Relaxed structures: AlGa4NP4

Biaxial strain was applied to AlGa4NP4 in the (0001) plane. Positive strain is tensile. Indices refer to the conventional cell of the ordered crystal (R3m). The atoms and the rest of the lattice relaxed, so that the only stress is the imposed one.

AlGa4NP4 (R3m), relaxed in HSE06 (our DFT code):
{"group": "R3m", "cell": {"a": 3.721, "c": 45.842}, "sites": [["Al", "3a", 0, 0, 0.4065], ["Ga", "3a", 0, 0, 0.0032], ["Ga", "3a", 0, 0, 0.1967], ["Ga", "3a", 0, 0, 0.6], ["Ga", "3a", 0, 0, 0.7928], ["N", "3a", 0, 0, 0.7499], ["P", "3a", 0, 0, 0.1453], ["P", "3a", 0, 0, 0.3551], ["P", "3a", 0, 0, 0.5486], ["P", "3a", 0, 0, 0.9519]]}

AlGa4NP4 (R3m), relaxed in rMS-RPBEl (VASP):
{"group": "R3m", "cell": {"a": 3.74, "c": 45.922}, "sites": [["Al", "3a", 0, 0, 0.4065], ["Ga", "3a", 0, 0, 0.0037], ["Ga", "3a", 0, 0, 0.1967], ["Ga", "3a", 0, 0, 0.6003], ["Ga", "3a", 0, 0, 0.7926], ["N", "3a", 0, 0, 0.7496], ["P", "3a", 0, 0, 0.145], ["P", "3a", 0, 0, 0.3551], ["P", "3a", 0, 0, 0.5485], ["P", "3a", 0, 0, 0.952]]}

AlGa4NP4 (R3m), relaxed in LDA (SIESTA):
{"group": "R3m", "cell": {"a": 3.694, "c": 45.508}, "sites": [["Al", "3a", 0, 0, 0.5934], ["Ga", "3a", 0, 0, 0.207], ["Ga", "3a", 0, 0, 0.4], ["Ga", "3a", 0, 0, 0.8033], ["Ga", "3a", 0, 0, 0.9968], ["N", "3a", 0, 0, 0.2503], ["P", "3a", 0, 0, 0.0482], ["P", "3a", 0, 0, 0.4514], ["P", "3a", 0, 0, 0.6449], ["P", "3a", 0, 0, 0.8546]]}

AlGa4NP4 (R3m), -1.5% biaxial strain in the (0001) plane, relaxed in HSE06 (our DFT code):
{"group": "R3m", "cell": {"a": 3.665, "c": 46.159}, "sites": [["Al", "3a", 0, 0, 0.4064], ["Ga", "3a", 0, 0, 0.003], ["Ga", "3a", 0, 0, 0.1964], ["Ga", "3a", 0, 0, 0.5997], ["Ga", "3a", 0, 0, 0.7926], ["N", "3a", 0, 0, 0.75], ["P", "3a", 0, 0, 0.1455], ["P", "3a", 0, 0, 0.3555], ["P", "3a", 0, 0, 0.5488], ["P", "3a", 0, 0, 0.9521]]}

AlGa4NP4 (R3m), -1.5% biaxial strain in the (0001) plane, relaxed in PBEsol (VASP):
{"group": "R3m", "cell": {"a": 3.651, "c": 45.981}, "sites": [["Al", "3a", 0, 0, 0.4065], ["Ga", "3a", 0, 0, 0.0029], ["Ga", "3a", 0, 0, 0.1964], ["Ga", "3a", 0, 0, 0.5997], ["Ga", "3a", 0, 0, 0.7927], ["N", "3a", 0, 0, 0.7498], ["P", "3a", 0, 0, 0.1456], ["P", "3a", 0, 0, 0.3553], ["P", "3a", 0, 0, 0.5488], ["P", "3a", 0, 0, 0.9521]]}

AlGa4NP4 (R3m), -1.5% biaxial strain in the (0001) plane, relaxed in r2SCAN (our DFT code):
{"group": "R3m", "cell": {"a": 3.66, "c": 46.05}, "sites": [["Al", "3a", 0, 0, 0.5936], ["Ga", "3a", 0, 0, 0.2072], ["Ga", "3a", 0, 0, 0.4003], ["Ga", "3a", 0, 0, 0.8035], ["Ga", "3a", 0, 0, 0.9971], ["N", "3a", 0, 0, 0.25], ["P", "3a", 0, 0, 0.048], ["P", "3a", 0, 0, 0.4512], ["P", "3a", 0, 0, 0.6447], ["P", "3a", 0, 0, 0.8544]]}

AlGa4NP4 (R3m), -1.5% biaxial strain in the (0001) plane, relaxed in rMS-RPBEl (VASP):
{"group": "R3m", "cell": {"a": 3.684, "c": 46.218}, "sites": [["Al", "3a", 0, 0, 0.4064], ["Ga", "3a", 0, 0, 0.0032], ["Ga", "3a", 0, 0, 0.1966], ["Ga", "3a", 0, 0, 0.6002], ["Ga", "3a", 0, 0, 0.7924], ["N", "3a", 0, 0, 0.7495], ["P", "3a", 0, 0, 0.1453], ["P", "3a", 0, 0, 0.3552], ["P", "3a", 0, 0, 0.5488], ["P", "3a", 0, 0, 0.9522]]}

AlGa4NP4 (R3m), -1.5% biaxial strain in the (0001) plane, relaxed in LDA (SIESTA):
{"group": "R3m", "cell": {"a": 3.639, "c": 45.834}, "sites": [["Al", "3a", 0, 0, 0.5935], ["Ga", "3a", 0, 0, 0.2073], ["Ga", "3a", 0, 0, 0.4003], ["Ga", "3a", 0, 0, 0.8036], ["Ga", "3a", 0, 0, 0.9971], ["N", "3a", 0, 0, 0.2502], ["P", "3a", 0, 0, 0.0479], ["P", "3a", 0, 0, 0.4512], ["P", "3a", 0, 0, 0.6446], ["P", "3a", 0, 0, 0.8544]]}

AlGa4NP4 (R3m), -3% biaxial strain in the (0001) plane, relaxed in HSE06 (our DFT code):
{"group": "R3m", "cell": {"a": 3.609, "c": 46.489}, "sites": [["Al", "3a", 0, 0, 0.4064], ["Ga", "3a", 0, 0, 0.0028], ["Ga", "3a", 0, 0, 0.1961], ["Ga", "3a", 0, 0, 0.5995], ["Ga", "3a", 0, 0, 0.7923], ["N", "3a", 0, 0, 0.75], ["P", "3a", 0, 0, 0.1457], ["P", "3a", 0, 0, 0.3558], ["P", "3a", 0, 0, 0.549], ["P", "3a", 0, 0, 0.9524]]}

AlGa4NP4 (R3m), -3% biaxial strain in the (0001) plane, relaxed in PBEsol (VASP):
{"group": "R3m", "cell": {"a": 3.596, "c": 46.331}, "sites": [["Al", "3a", 0, 0, 0.4065], ["Ga", "3a", 0, 0, 0.0027], ["Ga", "3a", 0, 0, 0.1961], ["Ga", "3a", 0, 0, 0.5994], ["Ga", "3a", 0, 0, 0.7924], ["N", "3a", 0, 0, 0.7499], ["P", "3a", 0, 0, 0.1458], ["P", "3a", 0, 0, 0.3557], ["P", "3a", 0, 0, 0.5491], ["P", "3a", 0, 0, 0.9524]]}

AlGa4NP4 (R3m), -3% biaxial strain in the (0001) plane, relaxed in r2SCAN (our DFT code):
{"group": "R3m", "cell": {"a": 3.604, "c": 46.368}, "sites": [["Al", "3a", 0, 0, 0.5936], ["Ga", "3a", 0, 0, 0.2075], ["Ga", "3a", 0, 0, 0.4005], ["Ga", "3a", 0, 0, 0.8038], ["Ga", "3a", 0, 0, 0.9973], ["N", "3a", 0, 0, 0.25], ["P", "3a", 0, 0, 0.0477], ["P", "3a", 0, 0, 0.451], ["P", "3a", 0, 0, 0.6444], ["P", "3a", 0, 0, 0.8542]]}

AlGa4NP4 (R3m), -3% biaxial strain in the (0001) plane, relaxed in rMS-RPBEl (VASP):
{"group": "R3m", "cell": {"a": 3.628, "c": 46.534}, "sites": [["Al", "3a", 0, 0, 0.5936], ["Ga", "3a", 0, 0, 0.2073], ["Ga", "3a", 0, 0, 0.4005], ["Ga", "3a", 0, 0, 0.8035], ["Ga", "3a", 0, 0, 0.9974], ["N", "3a", 0, 0, 0.2501], ["P", "3a", 0, 0, 0.0479], ["P", "3a", 0, 0, 0.451], ["P", "3a", 0, 0, 0.6446], ["P", "3a", 0, 0, 0.8542]]}

AlGa4NP4 (R3m), -3% biaxial strain in the (0001) plane, relaxed in LDA (SIESTA):
{"group": "R3m", "cell": {"a": 3.583, "c": 46.183}, "sites": [["Al", "3a", 0, 0, 0.4065], ["Ga", "3a", 0, 0, 0.0027], ["Ga", "3a", 0, 0, 0.1961], ["Ga", "3a", 0, 0, 0.5994], ["Ga", "3a", 0, 0, 0.7924], ["N", "3a", 0, 0, 0.7498], ["P", "3a", 0, 0, 0.1458], ["P", "3a", 0, 0, 0.3558], ["P", "3a", 0, 0, 0.5491], ["P", "3a", 0, 0, 0.9524]]}

AlGa4NP4 (R3m), -4.5% biaxial strain in the (0001) plane, relaxed in HSE06 (our DFT code):
{"group": "R3m", "cell": {"a": 3.554, "c": 46.829}, "sites": [["Al", "3a", 0, 0, 0.5937], ["Ga", "3a", 0, 0, 0.2079], ["Ga", "3a", 0, 0, 0.4008], ["Ga", "3a", 0, 0, 0.8042], ["Ga", "3a", 0, 0, 0.9974], ["N", "3a", 0, 0, 0.25], ["P", "3a", 0, 0, 0.0473], ["P", "3a", 0, 0, 0.4507], ["P", "3a", 0, 0, 0.6439], ["P", "3a", 0, 0, 0.8541]]}

AlGa4NP4 (R3m), -4.5% biaxial strain in the (0001) plane, relaxed in PBEsol (VASP):
{"group": "R3m", "cell": {"a": 3.54, "c": 46.702}, "sites": [["Al", "3a", 0, 0, 0.5935], ["Ga", "3a", 0, 0, 0.2078], ["Ga", "3a", 0, 0, 0.4009], ["Ga", "3a", 0, 0, 0.8042], ["Ga", "3a", 0, 0, 0.9976], ["N", "3a", 0, 0, 0.25], ["P", "3a", 0, 0, 0.0473], ["P", "3a", 0, 0, 0.4507], ["P", "3a", 0, 0, 0.644], ["P", "3a", 0, 0, 0.854]]}

AlGa4NP4 (R3m), -4.5% biaxial strain in the (0001) plane, relaxed in r2SCAN (our DFT code):
{"group": "R3m", "cell": {"a": 3.548, "c": 46.695}, "sites": [["Al", "3a", 0, 0, 0.5937], ["Ga", "3a", 0, 0, 0.2077], ["Ga", "3a", 0, 0, 0.4008], ["Ga", "3a", 0, 0, 0.8041], ["Ga", "3a", 0, 0, 0.9975], ["N", "3a", 0, 0, 0.25], ["P", "3a", 0, 0, 0.0474], ["P", "3a", 0, 0, 0.4507], ["P", "3a", 0, 0, 0.6441], ["P", "3a", 0, 0, 0.854]]}

AlGa4NP4 (R3m), -4.5% biaxial strain in the (0001) plane, relaxed in rMS-RPBEl (VASP):
{"group": "R3m", "cell": {"a": 3.572, "c": 46.914}, "sites": [["Al", "3a", 0, 0, 0.5936], ["Ga", "3a", 0, 0, 0.2079], ["Ga", "3a", 0, 0, 0.4006], ["Ga", "3a", 0, 0, 0.8041], ["Ga", "3a", 0, 0, 0.9973], ["N", "3a", 0, 0, 0.2502], ["P", "3a", 0, 0, 0.0474], ["P", "3a", 0, 0, 0.4508], ["P", "3a", 0, 0, 0.644], ["P", "3a", 0, 0, 0.8542]]}

AlGa4NP4 (R3m), -4.5% biaxial strain in the (0001) plane, relaxed in LDA (SIESTA):
{"group": "R3m", "cell": {"a": 3.528, "c": 46.553}, "sites": [["Al", "3a", 0, 0, 0.4065], ["Ga", "3a", 0, 0, 0.0025], ["Ga", "3a", 0, 0, 0.1957], ["Ga", "3a", 0, 0, 0.5991], ["Ga", "3a", 0, 0, 0.7921], ["N", "3a", 0, 0, 0.7499], ["P", "3a", 0, 0, 0.146], ["P", "3a", 0, 0, 0.3561], ["P", "3a", 0, 0, 0.5493], ["P", "3a", 0, 0, 0.9527]]}

AlGa4NP4 (R3m), -4.5% biaxial strain in the (0001) plane, other dimensions held, relaxed in HSE06 (our DFT code):
{"group": "R3m", "cell": {"a": 3.554, "c": 45.843}, "sites": [["Al", "3a", 0, 0, 0.5936], ["Ga", "3a", 0, 0, 0.2078], ["Ga", "3a", 0, 0, 0.4006], ["Ga", "3a", 0, 0, 0.804], ["Ga", "3a", 0, 0, 0.9972], ["N", "3a", 0, 0, 0.2503], ["P", "3a", 0, 0, 0.0474], ["P", "3a", 0, 0, 0.4508], ["P", "3a", 0, 0, 0.644], ["P", "3a", 0, 0, 0.8542]]}

AlGa4NP4 (R3m), -4.5% biaxial strain in the (0001) plane, other dimensions held, relaxed in PBEsol (VASP):
{"group": "R3m", "cell": {"a": 3.54, "c": 45.654}, "sites": [["Al", "3a", 0, 0, 0.5934], ["Ga", "3a", 0, 0, 0.2077], ["Ga", "3a", 0, 0, 0.4006], ["Ga", "3a", 0, 0, 0.804], ["Ga", "3a", 0, 0, 0.9974], ["N", "3a", 0, 0, 0.2504], ["P", "3a", 0, 0, 0.0475], ["P", "3a", 0, 0, 0.4508], ["P", "3a", 0, 0, 0.6441], ["P", "3a", 0, 0, 0.8541]]}

AlGa4NP4 (R3m), -4.5% biaxial strain in the (0001) plane, other dimensions held, relaxed in r2SCAN (our DFT code):
{"group": "R3m", "cell": {"a": 3.548, "c": 45.745}, "sites": [["Al", "3a", 0, 0, 0.5936], ["Ga", "3a", 0, 0, 0.2076], ["Ga", "3a", 0, 0, 0.4006], ["Ga", "3a", 0, 0, 0.8039], ["Ga", "3a", 0, 0, 0.9974], ["N", "3a", 0, 0, 0.2503], ["P", "3a", 0, 0, 0.0475], ["P", "3a", 0, 0, 0.4508], ["P", "3a", 0, 0, 0.6442], ["P", "3a", 0, 0, 0.8541]]}

AlGa4NP4 (R3m), -4.5% biaxial strain in the (0001) plane, other dimensions held, relaxed in rMS-RPBEl (VASP):
{"group": "R3m", "cell": {"a": 3.572, "c": 45.918}, "sites": [["Al", "3a", 0, 0, 0.5934], ["Ga", "3a", 0, 0, 0.2075], ["Ga", "3a", 0, 0, 0.4006], ["Ga", "3a", 0, 0, 0.8037], ["Ga", "3a", 0, 0, 0.9974], ["N", "3a", 0, 0, 0.2503], ["P", "3a", 0, 0, 0.0477], ["P", "3a", 0, 0, 0.4509], ["P", "3a", 0, 0, 0.6443], ["P", "3a", 0, 0, 0.8541]]}

AlGa4NP4 (R3m), -4.5% biaxial strain in the (0001) plane, other dimensions held, relaxed in LDA (SIESTA):
{"group": "R3m", "cell": {"a": 3.528, "c": 45.508}, "sites": [["Al", "3a", 0, 0, 0.4066], ["Ga", "3a", 0, 0, 0.0027], ["Ga", "3a", 0, 0, 0.196], ["Ga", "3a", 0, 0, 0.5994], ["Ga", "3a", 0, 0, 0.7923], ["N", "3a", 0, 0, 0.7495], ["P", "3a", 0, 0, 0.1458], ["P", "3a", 0, 0, 0.356], ["P", "3a", 0, 0, 0.5492], ["P", "3a", 0, 0, 0.9526]]}
